Relaxed structures: PbCaZrHfO6

In PbCaZrHfO6, every Hf atom was replaced by Nb, Ru or Sn. Each began in the structure of PbCaZrHfO6, and the atoms and the lattice relaxed within its symmetry.

PbCaZrNbO6 (F-43m), unstable to distortion according to a learned potential, relaxed in PBEsol (VASP):
{"group": "F-43m", "cell": {"a": 8.132}, "sites": [["Ca", "4d", 0.25, 0.25, 0.75], ["Nb", "4a", 0, 0, 0], ["O", "24f", 0, 0, 0.245], ["Pb", "4c", 0.25, 0.25, 0.25], ["Zr", "4b", 0, 0, 0.5]]}

PbCaZrRuO6 (F-43m), spin-polarized, unstable to distortion according to a learned potential, relaxed in PBEsol (VASP):
{"group": "F-43m", "cell": {"a": 8.005}, "sites": [["Ca", "4d", 0.25, 0.25, 0.75], ["O", "24f", 0, 0, 0.2435], ["Pb", "4c", 0.25, 0.25, 0.25], ["Ru", "4a", 0, 0, 0], ["Zr", "4b", 0, 0, 0.5]]}
